Relaxed structures: Mo4SSe6Te

In Mo4SSe6Te, every Mo atom was replaced by Ti, Zr or Sn. Each began in the structure of Mo4SSe6Te, and the atoms and the lattice relaxed within its symmetry.

Sn4SSe6Te (Pm), held on the lattice of Mo4SSe6Te, relaxed in PBE+D3(BJ) (VASP):
{"group": "Pm", "cell": {"a": 5.689, "b": 3.289, "c": 12.818, "beta": 90.01}, "sites": [["S", "1b", 0.8756, 0.5, 0.1106], ["Se", "1a", 0.3213, 0, 0.0558], ["Se", "1a", 0.6485, 0, 0.9506], ["Se", "1a", 0.7029, 0, 0.5547], ["Se", "1b", 0.0644, 0.5, 0.893], ["Se", "1b", 0.1885, 0.5, 0.6197], ["Se", "1b", 0.8735, 0.5, 0.3903], ["Sn", "1a", 0.3442, 0, 0.7822], ["Sn", "1a", 0.6728, 0, 0.2347], ["Sn", "1b", 0.2121, 0.5, 0.2385], ["Sn", "1b", 0.7784, 0.5, 0.7261], ["Te", "1a", 0.3177, 0, 0.4437]]}
